Relaxed structures: Mg14YSn

In Mg14YSn, one Mg atom in 42 (site 4 of 7) was replaced by Ag or Cd. All runs used one cell of 48 atoms, in which the atoms and the lattice relaxed.

Mg14YSn (Amm2), relaxed in r2SCAN+D3(BJ)-ATM:
{"group": "Amm2", "cell": {"a": 10.318, "b": 6.286, "c": 11.267}, "sites": [["Mg", "2b", 0.5, 0, 0.0024], ["Mg", "2b", 0.5, 0, 0.5004], ["Mg", "4c", 0.2437, 0, 0.3401], ["Mg", "4c", 0.2571, 0, 0.8377], ["Mg", "4d", 0, 0.2462, 0.7493], ["Mg", "4e", 0.5, 0.2465, 0.2529], ["Mg", "8f", 0.2568, 0.2486, 0.0901], ["Sn", "2a", 0, 0, 0.5079], ["Y", "2a", 0, 0, 0.9989]]}

Mg14YSn (Amm2), relaxed in HSE06:
{"group": "Amm2", "cell": {"a": 10.391, "b": 6.341, "c": 11.415}, "sites": [["Mg", "2b", 0.5, 0, 0.0024], ["Mg", "2b", 0.5, 0, 0.5006], ["Mg", "4c", 0.2446, 0, 0.34], ["Mg", "4c", 0.2561, 0, 0.8378], ["Mg", "4d", 0, 0.2461, 0.7498], ["Mg", "4e", 0.5, 0.2468, 0.2528], ["Mg", "8f", 0.2565, 0.2486, 0.0896], ["Sn", "2a", 0, 0, 0.508], ["Y", "2a", 0, 0, 0.9995]]}

Mg14YSn (Amm2), relaxed in HSE03:
{"group": "Amm2", "cell": {"a": 10.401, "b": 6.346, "c": 11.413}, "sites": [["Mg", "2b", 0.5, 0, 0.0024], ["Mg", "2b", 0.5, 0, 0.5006], ["Mg", "4c", 0.2448, 0, 0.34], ["Mg", "4c", 0.2561, 0, 0.8378], ["Mg", "4d", 0, 0.2461, 0.75], ["Mg", "4e", 0.5, 0.2469, 0.2529], ["Mg", "8f", 0.2565, 0.2486, 0.0896], ["Sn", "2a", 0, 0, 0.5078], ["Y", "2a", 0, 0, 0.9996]]}

Ag substituting for Mg (site 4 of 7) in Mg14YSn (Amm2), 1 in 42, relaxed in r2SCAN:
48
Lattice="10.3471 0 0.0387 -0.0211 9.4126 -5.6779 0.0211 9.4126 5.6779" pbc="T T T"
Mg 7.684 7.877 -4.653
Mg 7.684 10.948 -4.653
Mg 2.653 7.844 -4.62
Mg 2.653 10.981 -4.62
Mg 0 7.82 -2.878
Mg 0 11.005 -2.878
Mg 5.156 4.648 -2.777
Mg 5.171 7.861 -2.81
Mg 5.171 10.964 -2.81
Mg 5.156 14.178 -2.777
Mg 7.819 3.13 -1.793
Mg 2.663 6.249 -1.818
Mg 7.682 6.272 -1.822
Mg 2.519 9.413 -1.779
Mg 7.817 9.413 -1.784
Mg 2.663 12.577 -1.818
Mg 7.682 12.553 -1.822
Mg 7.819 15.696 -1.793
Mg 2.516 3.012 -1.747
Mg 2.516 15.813 -1.747
Mg 5.19 3.157 0.043
Y -0.001 6.284 -0.036
Mg 5.172 9.413 0
Y -0.001 12.541 -0.036
Mg 5.19 15.668 0.043
Sn 0 3.147 0.095
Mg 5.17 6.294 0.056
Sn 10.323 9.413 0.099
Mg 5.17 12.531 0.056
Sn 0 15.678 0.095
Mg 2.658 4.739 1.057
Mg 7.697 4.711 1.054
Mg 7.68 7.835 1.065
Mg 2.642 7.867 1.096
Mg 2.642 10.958 1.096
Mg 7.68 10.99 1.065
Mg 2.658 14.086 1.057
Mg 7.697 14.114 1.054
Mg 0.027 4.709 2.83
Mg 0.028 7.882 2.799
Mg 0.028 10.943 2.799
Mg 0.027 14.117 2.83
Mg 5.142 7.864 2.91
Mg 5.142 10.961 2.91
Ag 2.655 9.413 3.771
Mg 7.718 9.413 3.878
Y 0.111 9.413 5.596
Mg 5.09 9.413 5.647

Ag substituting for Mg (site 4 of 7) in Mg14YSn (Amm2), 1 in 42, relaxed in PBEsol:
48
Lattice="10.3008 0 0.0346 -0.0188 9.393 -5.6541 0.0188 9.393 5.6541" pbc="T T T"
Mg 2.631 7.831 -4.621
Mg 7.663 7.859 -4.643
Mg 7.663 10.927 -4.643
Mg 2.631 10.956 -4.621
Mg 0.003 7.804 -2.854
Mg 0.003 10.982 -2.854
Mg 5.132 4.641 -2.763
Mg 0.008 4.692 -2.823
Mg 5.147 7.84 -2.8
Mg 5.147 10.946 -2.8
Mg 5.132 14.146 -2.763
Mg 7.775 3.121 -1.792
Mg 2.635 6.234 -1.808
Mg 7.663 6.258 -1.814
Mg 2.519 9.393 -1.779
Mg 7.772 9.393 -1.786
Mg 7.663 12.528 -1.814
Mg 2.635 12.552 -1.808
Mg 7.775 15.665 -1.792
Mg 2.516 2.997 -1.744
Mg 2.516 15.789 -1.744
Mg 5.166 3.151 0.046
Y -0.001 6.272 -0.021
Mg 5.149 9.393 0.001
Y -0.001 12.514 -0.021
Mg 5.166 15.635 0.046
Sn 10.3 3.142 0.121
Mg 5.144 6.282 0.055
Sn 10.278 9.393 0.083
Mg 5.144 12.504 0.055
Sn 10.3 15.644 0.121
Mg 2.633 4.728 1.042
Mg 7.674 4.702 1.04
Mg 7.658 7.821 1.049
Mg 7.658 10.965 1.049
Mg 2.633 14.058 1.042
Mg 7.674 14.084 1.04
Mg 2.617 7.856 1.084
Mg 2.617 10.93 1.084
Mg 0.027 4.701 2.831
Mg 0.034 7.868 2.801
Mg 0.034 10.918 2.801
Mg 5.115 7.853 2.897
Mg 5.115 10.933 2.897
Ag 2.638 9.393 3.77
Mg 7.698 9.393 3.859
Y 0.105 9.393 5.587
Mg 5.068 9.393 5.621

Ag substituting for Mg (site 4 of 7) in Mg14YSn (Amm2), 1 in 42, relaxed in r2SCAN+D3(BJ)-ATM:
48
Lattice="10.2805 0 0.0375 -0.0204 9.3638 -5.6388 0.0204 9.3638 5.6388" pbc="T T T"
Mg 2.636 7.804 -4.593
Mg 7.633 7.836 -4.62
Mg 2.636 10.924 -4.593
Mg 7.633 10.892 -4.62
Mg 0 7.78 -2.856
Mg 0 10.947 -2.856
Mg 5.123 4.624 -2.758
Mg 5.138 7.821 -2.792
Mg 5.138 10.907 -2.792
Mg 5.123 14.104 -2.758
Mg 7.768 3.113 -1.783
Mg 2.647 6.218 -1.807
Mg 7.63 6.239 -1.81
Mg 2.503 9.364 -1.772
Mg 7.766 9.364 -1.774
Mg 2.647 12.509 -1.807
Mg 7.63 12.488 -1.81
Mg 7.768 15.615 -1.783
Mg 2.502 3.003 -1.739
Mg 2.502 15.724 -1.739
Mg 5.157 3.141 0.043
Y 0 6.251 -0.035
Mg 5.139 9.364 -0.001
Y 0 12.476 -0.035
Mg 5.157 15.586 0.043
Sn 10.28 3.131 0.132
Mg 5.136 6.262 0.056
Sn 10.258 9.364 0.096
Mg 5.136 12.466 0.056
Sn -0.001 15.597 0.094
Mg 7.647 4.687 1.047
Mg 7.647 14.041 1.047
Mg 2.641 4.714 1.05
Mg 2.626 7.827 1.088
Mg 7.63 7.796 1.058
Mg 2.626 10.9 1.088
Mg 7.63 10.932 1.058
Mg 2.641 14.014 1.05
Mg 0.026 4.684 2.812
Mg 0.029 7.84 2.783
Mg 0.029 10.887 2.783
Mg 0.026 14.044 2.812
Mg 5.11 7.823 2.89
Mg 5.11 10.905 2.89
Ag 2.642 9.364 3.751
Mg 7.667 9.364 3.85
Y 0.106 9.364 5.56
Mg 5.06 9.364 5.61

Ag substituting for Mg (site 4 of 7) in Mg14YSn (Amm2), 1 in 42, relaxed in HSE06:
48
Lattice="10.3671 0 0.0394 -0.0213 9.4409 -5.7133 0.0213 9.4409 5.7133" pbc="T T T"
Mg 2.654 7.866 -4.652
Mg 7.7 7.899 -4.688
Mg 2.654 11.015 -4.652
Mg 7.7 10.983 -4.688
Mg 0 7.843 -2.887
Mg 0 11.039 -2.887
Mg 5.164 4.664 -2.791
Mg 5.181 7.88 -2.825
Mg 5.181 11.001 -2.825
Mg 5.164 14.218 -2.791
Mg 2.53 3.021 -1.756
Mg 7.826 3.139 -1.808
Mg 2.659 6.266 -1.828
Mg 7.706 6.29 -1.833
Mg 2.533 9.441 -1.794
Mg 7.821 9.441 -1.805
Mg 2.659 12.616 -1.828
Mg 7.706 12.592 -1.833
Mg 7.826 15.743 -1.808
Mg 2.53 15.861 -1.756
Mg 5.199 3.166 0.047
Y 10.365 6.301 0.011
Mg 5.181 9.441 0.003
Y 10.365 12.581 0.011
Mg 5.199 15.715 0.047
Sn 0 3.157 0.097
Mg 5.18 6.312 0.057
Sn 10.34 9.441 0.098
Mg 5.18 12.57 0.057
Sn 0 15.725 0.097
Mg 7.713 4.726 1.056
Mg 2.66 4.754 1.058
Mg 2.643 7.888 1.092
Mg 7.698 7.859 1.064
Mg 2.643 10.994 1.092
Mg 7.698 11.023 1.064
Mg 2.66 14.128 1.058
Mg 7.713 14.155 1.056
Mg 0.029 7.906 2.824
Mg 0.029 10.976 2.824
Mg 0.027 4.723 2.854
Mg 5.16 7.886 2.925
Mg 5.16 10.995 2.925
Mg 0.027 14.159 2.854
Ag 2.662 9.441 3.798
Mg 7.744 9.441 3.901
Y 0.103 9.441 5.644
Mg 5.102 9.441 5.686

Ag substituting for Mg (site 4 of 7) in Mg14YSn (Amm2), 1 in 42, relaxed in HSE03:
48
Lattice="10.3748 0 0.0377 -0.0204 9.4495 -5.7134 0.0204 9.4495 5.7134" pbc="T T T"
Mg 2.656 7.874 -4.653
Mg 7.707 7.906 -4.688
Mg 2.656 11.025 -4.653
Mg 7.707 10.993 -4.688
Mg 0 7.85 -2.885
Mg 0 11.049 -2.885
Mg 5.168 4.669 -2.792
Mg 5.185 7.888 -2.825
Mg 5.185 11.011 -2.825
Mg 5.168 14.23 -2.792
Mg 2.533 3.025 -1.758
Mg 7.831 3.142 -1.809
Mg 2.66 6.272 -1.829
Mg 7.712 6.296 -1.834
Mg 2.536 9.449 -1.795
Mg 7.826 9.449 -1.805
Mg 2.66 12.627 -1.829
Mg 7.712 12.603 -1.834
Mg 7.831 15.757 -1.809
Mg 2.533 15.874 -1.758
Mg 5.202 3.169 0.046
Y 10.373 6.307 0.011
Mg 5.185 9.449 0.003
Y 10.373 12.592 0.011
Mg 5.202 15.73 0.046
Sn 0.001 3.159 0.095
Mg 5.184 6.317 0.056
Sn 10.349 9.449 0.095
Mg 5.184 12.581 0.056
Sn 0.001 15.74 0.095
Mg 7.719 4.73 1.055
Mg 2.662 4.758 1.057
Mg 2.645 7.896 1.09
Mg 7.705 7.866 1.062
Mg 2.645 11.003 1.09
Mg 7.705 11.033 1.062
Mg 2.662 14.141 1.057
Mg 7.719 14.169 1.055
Mg 0.028 7.913 2.825
Mg 0.028 10.986 2.825
Mg 0.026 4.727 2.855
Mg 5.163 7.893 2.925
Mg 5.163 11.006 2.925
Mg 0.026 14.172 2.855
Ag 2.664 9.449 3.797
Mg 7.749 9.449 3.9
Y 0.101 9.449 5.646
Mg 5.107 9.449 5.686

Cd substituting for Mg (site 4 of 7) in Mg14YSn (Amm2), 1 in 42, relaxed in r2SCAN:
48
Lattice="10.3655 0 0.0288 -0.0157 9.4612 -5.671 0.0157 9.4612 5.671" pbc="T T T"
Mg 5.137 9.461 -5.654
Mg 2.659 7.883 -4.632
Mg 7.7 7.904 -4.643
Mg 2.659 11.039 -4.632
Mg 7.7 11.018 -4.643
Mg 0.001 7.86 -2.858
Mg 0.001 11.062 -2.858
Mg 0 4.744 -2.842
Mg 5.169 4.69 -2.781
Mg 5.18 7.904 -2.8
Mg 5.18 11.018 -2.8
Mg 0 14.178 -2.842
Mg 5.169 14.233 -2.781
Mg 2.521 3.113 -1.779
Mg 7.828 3.15 -1.797
Mg 2.665 6.297 -1.827
Mg 7.696 6.305 -1.822
Mg 2.528 9.461 -1.799
Mg 7.837 9.461 -1.793
Mg 2.665 12.625 -1.827
Mg 7.696 12.617 -1.822
Mg 2.521 15.809 -1.779
Mg 7.828 15.772 -1.797
Mg 5.193 3.168 0.033
Y 0 6.316 -0.021
Mg 5.179 6.318 0.05
Mg 5.184 9.461 0
Y 0 12.607 -0.021
Mg 5.179 12.604 0.05
Mg 5.193 15.755 0.033
Sn 10.364 3.162 0.121
Sn 10.362 9.461 0.108
Sn 10.364 15.76 0.121
Mg 7.708 4.739 1.042
Mg 2.66 4.751 1.039
Mg 2.657 7.889 1.044
Mg 7.694 7.879 1.045
Mg 2.657 11.033 1.044
Mg 7.694 11.043 1.045
Mg 2.66 14.172 1.039
Mg 7.708 14.183 1.042
Mg 10.37 7.909 2.84
Mg 10.37 11.014 2.84
Mg 5.17 7.884 2.897
Mg 5.17 11.038 2.897
Cd 2.654 9.461 3.823
Mg 7.727 9.461 3.858
Y 0.06 9.461 5.629

Cd substituting for Mg (site 4 of 7) in Mg14YSn (Amm2), 1 in 42, relaxed in PBEsol:
48
Lattice="10.3183 0 0.0244 -0.0132 9.442 -5.6482 0.0132 9.442 5.6482" pbc="T T T"
Mg 2.637 7.867 -4.627
Mg 7.679 7.888 -4.633
Mg 2.637 11.017 -4.627
Mg 7.679 10.996 -4.633
Mg 0.001 4.733 -2.82
Mg 5.146 4.684 -2.769
Mg 0.002 7.846 -2.835
Mg 5.157 7.885 -2.791
Mg 0.002 11.038 -2.835
Mg 5.157 10.999 -2.791
Mg 0.001 14.151 -2.82
Mg 5.146 14.2 -2.769
Mg 2.522 3.103 -1.776
Mg 7.783 3.143 -1.797
Mg 2.637 6.284 -1.819
Mg 7.676 6.292 -1.815
Mg 2.527 9.442 -1.799
Mg 7.789 9.442 -1.793
Mg 2.637 12.6 -1.819
Mg 7.676 12.592 -1.815
Mg 7.783 15.741 -1.797
Mg 2.522 15.781 -1.776
Mg 5.128 0 0.013
Mg 5.169 3.161 0.034
Y -0.001 6.303 -0.008
Mg 5.154 6.307 0.047
Mg 5.159 9.442 0.002
Y -0.001 12.581 -0.008
Mg 5.154 12.577 0.047
Mg 5.169 15.723 0.034
Sn 0 3.156 0.081
Sn 10.312 9.442 0.09
Sn 0 15.728 0.081
Mg 2.637 4.744 1.028
Mg 7.684 4.729 1.028
Mg 2.63 7.877 1.034
Mg 7.672 7.864 1.031
Mg 2.63 11.007 1.034
Mg 7.672 11.02 1.031
Mg 2.637 14.14 1.028
Mg 7.684 14.155 1.028
Mg 0.01 7.894 2.812
Mg 0.01 10.99 2.812
Mg 5.143 7.872 2.883
Mg 5.143 11.013 2.883
Cd 2.635 9.442 3.814
Mg 7.704 9.442 3.842
Y 0.058 9.442 5.618

Cd substituting for Mg (site 4 of 7) in Mg14YSn (Amm2), 1 in 42, relaxed in r2SCAN+D3(BJ)-ATM:
48
Lattice="10.2993 0 0.0279 -0.0152 9.4092 -5.6325 0.0152 9.4092 5.6325" pbc="T T T"
Mg 5.104 9.409 -5.617
Mg 2.643 7.839 -4.601
Mg 7.648 7.861 -4.611
Mg 2.643 10.979 -4.601
Mg 7.648 10.957 -4.611
Mg 0 4.718 -2.821
Mg 5.137 4.664 -2.762
Mg 0.001 7.818 -2.836
Mg 5.147 7.862 -2.783
Mg 0.001 11.001 -2.836
Mg 5.147 10.957 -2.783
Mg 0 14.101 -2.821
Mg 5.137 14.154 -2.762
Mg 2.505 3.098 -1.768
Mg 7.778 3.133 -1.787
Mg 2.649 6.263 -1.816
Mg 7.646 6.271 -1.811
Mg 2.511 9.409 -1.789
Mg 7.787 9.409 -1.783
Mg 7.646 12.548 -1.811
Mg 2.649 12.555 -1.816
Mg 2.505 15.721 -1.768
Mg 7.778 15.686 -1.787
Mg 5.159 3.151 0.031
Y 0 6.281 -0.02
Mg 5.146 6.284 0.048
Mg 5.151 9.409 -0.002
Y 0 12.538 -0.02
Mg 5.146 12.534 0.048
Mg 5.159 15.668 0.031
Sn 10.297 3.145 0.119
Sn 10.295 9.409 0.106
Sn 10.297 15.673 0.119
Mg 2.646 4.726 1.034
Mg 7.658 4.712 1.035
Mg 2.641 7.846 1.038
Mg 7.644 7.835 1.038
Mg 2.641 10.972 1.038
Mg 7.644 10.983 1.038
Mg 2.646 14.092 1.034
Mg 7.658 14.106 1.035
Mg 10.304 7.865 2.823
Mg 10.304 10.954 2.823
Mg 5.137 7.839 2.875
Mg 5.137 10.979 2.875
Cd 2.64 9.409 3.797
Mg 7.675 9.409 3.831
Y 0.058 9.409 5.593

Cd substituting for Mg (site 4 of 7) in Mg14YSn (Amm2), 1 in 42, relaxed in HSE06:
48
Lattice="10.3751 0 0.035 -0.019 9.4908 -5.7095 0.019 9.4908 5.7095" pbc="T T T"
Mg 5.141 9.491 -5.687
Mg 2.655 7.904 -4.665
Mg 7.705 7.929 -4.675
Mg 2.655 11.077 -4.665
Mg 7.705 11.053 -4.675
Mg -0.001 4.758 -2.855
Mg -0.002 7.885 -2.869
Mg -0.002 11.096 -2.869
Mg -0.001 14.223 -2.855
Mg 5.173 4.708 -2.795
Mg 5.184 7.927 -2.816
Mg 5.184 11.055 -2.816
Mg 5.173 14.274 -2.795
Mg 2.531 3.127 -1.784
Mg 7.825 3.161 -1.81
Mg 2.658 6.318 -1.838
Mg 7.712 6.325 -1.83
Mg 2.538 9.491 -1.814
Mg 7.831 9.491 -1.807
Mg 2.658 12.664 -1.838
Mg 7.712 12.657 -1.83
Mg 7.825 15.821 -1.81
Mg 2.531 15.855 -1.784
Mg 5.196 3.177 0.038
Y 0 6.334 -0.014
Mg 5.187 9.491 0.003
Y 0 12.647 -0.014
Mg 5.196 15.805 0.038
Sn 10.372 3.173 0.13
Mg 5.184 6.338 0.052
Sn 10.368 9.491 0.113
Mg 5.184 12.643 0.052
Sn 10.372 15.808 0.13
Mg 2.665 4.772 1.047
Mg 7.717 4.753 1.048
Mg 2.655 7.914 1.043
Mg 7.704 7.904 1.048
Mg 2.655 11.067 1.043
Mg 7.704 11.078 1.048
Mg 2.665 14.209 1.047
Mg 7.717 14.229 1.048
Mg 5.179 7.906 2.915
Mg 10.383 7.933 2.872
Mg 10.383 11.048 2.872
Mg 5.179 11.076 2.915
Cd 2.659 9.491 3.853
Mg 7.746 9.491 3.889
Y 0.06 9.491 5.677

Cd substituting for Mg (site 4 of 7) in Mg14YSn (Amm2), 1 in 42, relaxed in HSE03:
48
Lattice="10.3853 0 0.0307 -0.0167 9.5 -5.7082 0.0167 9.5 5.7082" pbc="T T T"
Mg 5.149 9.5 -5.687
Mg 2.659 7.912 -4.665
Mg 7.715 7.936 -4.677
Mg 2.659 11.088 -4.665
Mg 7.715 11.064 -4.677
Mg 0 4.764 -2.853
Mg -0.001 7.893 -2.866
Mg -0.001 11.107 -2.866
Mg 0 14.236 -2.853
Mg 5.18 4.713 -2.797
Mg 5.19 7.934 -2.816
Mg 5.19 11.065 -2.816
Mg 5.18 14.287 -2.797
Mg 2.536 3.131 -1.787
Mg 7.833 3.164 -1.812
Mg 2.661 6.324 -1.839
Mg 7.72 6.331 -1.833
Mg 2.542 9.5 -1.816
Mg 7.838 9.5 -1.809
Mg 2.661 12.676 -1.839
Mg 7.72 12.669 -1.833
Mg 7.833 15.836 -1.812
Mg 2.536 15.869 -1.787
Mg 5.201 3.18 0.036
Y 0 6.34 -0.012
Mg 5.189 6.344 0.049
Mg 5.192 9.5 0.002
Y 0 12.66 -0.012
Mg 5.189 12.656 0.049
Mg 5.201 15.82 0.036
Sn 10.383 3.176 0.123
Sn 10.378 9.5 0.106
Sn 10.383 15.824 0.123
Mg 2.668 4.777 1.045
Mg 7.725 4.758 1.045
Mg 2.657 7.922 1.041
Mg 7.712 7.911 1.045
Mg 2.657 11.078 1.041
Mg 7.712 11.089 1.045
Mg 2.668 14.223 1.045
Mg 7.725 14.242 1.045
Mg 5.183 7.913 2.912
Mg 10.391 7.941 2.869
Mg 5.183 11.087 2.912
Mg 10.391 11.059 2.869
Cd 2.66 9.5 3.852
Mg 7.751 9.5 3.884
Y 0.057 9.5 5.678
